Relaxed structures: BaTiO3

In BaTiO3, a fraction x of the Ti atoms was replaced by Sn. Every composition used one cell of 20 atoms with 4 of these sites, and the atoms and the lattice relaxed.

Ba4Ti3SnO12 (R3m), relaxed in PBE (VASP):
{"group": "R3m", "cell": {"a": 11.585, "c": 7.119}, "sites": [["Ba", "3a", 0, 0, 0.9982], ["Ba", "9b", 0.1671, 0.3341, 0.3343], ["O", "9b", 0.0864, 0.1728, 0.6602], ["O", "9b", 0.1701, 0.0851, 0.3176], ["O", "18c", 0.0056, 0.2526, 0.9854], ["Sn", "3a", 0, 0, 0.4935], ["Ti", "9b", 0.009, 0.5045, 0.5147]]}
